Relaxed structures: GaAlPSb

Films of GaAlPSb with (11-20) faces were cut to different thicknesses. Each has the bulk's composition, and bare surfaces. Indices refer to the conventional cell of the ordered crystal (R3m). The in-plane lattice was held at the bulk's, and all atoms relaxed.

The (11-20) surface of GaAlPSb (R3m), 4.2 Å film, relaxed in PBE (VASP):
8
Lattice="7.2165 0.0002 0 -2.3942 6.7895 0 0 0 15.0783" pbc="T T F"
Sb 5.823 0.986 6.031
P 1.006 4.377 6.539
Ga 1.339 6.616 7.241
Al -0.925 3.298 7.318
Ga 2.536 3.221 7.837
Al -2.122 6.693 7.76
P 2.203 0.982 8.54
Sb 4.626 4.381 9.047

The (11-20) surface of GaAlPSb (R3m), 6.2 Å film, relaxed in PBE (VASP):
12
Lattice="7.2165 0.0002 0 -2.3942 6.7895 0 0 0 17.1566" pbc="T T F"
Sb 6.04 0.781 6.093
P 1.201 4.28 6.461
Al -0.892 3.313 6.854
Ga 1.295 6.608 6.983
Al 7.116 0.273 8.578
P 2.225 0.966 8.578
Ga 2.085 3.459 8.578
Sb 4.622 4.378 8.578
Ga 1.295 6.608 10.174
Al -0.892 3.313 10.302
P 1.201 4.28 10.696
Sb 6.04 0.781 11.063

The (11-20) surface of GaAlPSb (R3m), 8.3 Å film, relaxed in PBE (VASP):
16
Lattice="7.2165 0.0002 0 -2.3942 6.7895 0 0 0 19.2349" pbc="T T F"
Sb 6.012 0.802 5.953
P 1.213 4.269 6.577
Al -0.858 3.238 6.983
Ga 1.382 6.603 7.1
Al 0.002 0.188 8.301
P 2.271 0.922 8.598
Ga 2.163 3.4 8.596
Sb 4.694 4.341 8.699
Sb 5.891 0.946 10.536
Ga 3.36 0.005 10.639
P 1.073 4.317 10.637
Al -1.195 3.583 10.934
Ga 2.58 3.209 12.135
Al -2.055 6.633 12.252
P 2.41 0.874 12.658
Sb 4.815 4.197 13.282
